Monoclinic Ga2Al4P3Sb3 from first principles

Ga2Al4P3Sb3 was built from Ga2Al4As3Sb3 (Pm; itself made from AlAs by substitution) by replacing As by P.

Structure relaxed by PBEsol in our DFT code. Also run on that structure: the hybrid HSE06 (VASP). Relaxed separately: the machine-learned potential PET-OMat-S.

Computing times, on virtual CPUs of a shared Intel Xeon (Granite Rapids) server
Method | k-points | One run
PBEsol (our DFT code) | 3×6×2 | 68 s on 1 CPU
r2SCAN+D3(BJ) (VASP) | 3×6×2 | not given
HSE06 (VASP) | 2×3×1 | not given
PET-OMat-S | n/a | under 1 s on 1 CPU
One run is the wall time to compute the 12-atom cell from scratch, at fixed geometry with those k-points, plus any analysis of its bands, orbitals and charges, which differs between methods.

The formation energy's elemental references include orthorhombic P.

Monoclinic, Pm (No. 6), with a = 7.086 Å, b = 4.097 Å, c = 10.077 Å, β = 90.0°
Al 1b (0.168, 1/2, 0.3061), 1a (0.330, 0, 0.6820), 1a (0.667, 0, 0.3367), 1b (0.837, 1/2, 0.6925)
Ga 1a (0.017, 0, 0.9938), 1b (0.481, 1/2, 0.9858)
P 1b (0.167, 1/2, 0.0693), 1b (0.496, 1/2, 0.7499), 1a (0.004, 0, 0.7593)
Sb 1a (0.324, 0, 0.4187), 1a (0.666, 0, 0.0767), 1b (0.844, 1/2, 0.4290)

Method | Band gap (eV) | Formation energy (eV/atom) | Volume per atom (Å³) | Bulk modulus (GPa)
PBEsol | 0.34 | −0.238 | 24.38 | 66
HSE06 | 1.13 | n/a | n/a | n/a
PET-OMat-S | n/a | −0.270 | 25.22 | 58

In PBEsol the gap is direct; the valence edge is mainly Sb p.

At 0 K, PBEsol finds no imaginary vibration at the zone centre.